Computed properties of BaNbMnSb2 (I-4m2)

This crystal was derived from BaNbMnAs2 (I-4m2; itself made from BaCr2As2 by substitution) by replacing As by Sb.

PBEsol: plane-wave DFT (GPAW), gave the structure
SevenNet-0: machine-learned potential, relaxed for itself

Computing times, on virtual CPUs of a shared server
Method | k-points | One run
PBEsol (GPAW) | 9×9×9 | 4.4 min on 8 CPUs
SevenNet-0 | n/a | under 1 s on 1 CPU
One run is the wall time to compute the 5-atom cell from scratch, at fixed geometry with those k-points, plus any analysis of its bands, orbitals and charges, which differs between methods.

The density of states is a broadened average over interpolated bands, and can be 20% or more from the value at the Fermi level itself. The formation energy's elemental references include antiferromagnetic fcc Mn. The spins were started parallel, and another order may lie lower.

The crystal is tetragonal, I-4m2 (No. 119), with a = 4.180 Å, c = 14.607 Å. Its sites are Mn 2c (0, 1/2, 1/4); Sb 4e (0, 0, 0.3692); Nb 2d (1/2, 0, 1/4); Ba 2a (0, 0, 0).

Formation energy (eV/atom): PBEsol gives −0.347, SevenNet-0 gives −0.342
Spin moment per atom (μB): PBEsol gives 0.43
Volume per atom (Å³): PBEsol gives 25.52, SevenNet-0 gives 27.30
Bulk modulus (GPa): SevenNet-0 gives 52
Density of states at E_F (states/eV per atom): PBEsol gives 0.57

It has no band gap in PBEsol, and the states at the Fermi level are mainly Nb d and Mn d.

At 0 K, SevenNet-0 finds it unstable, with imaginary vibration in a supercell of 20 atoms (down to 42i cm⁻¹).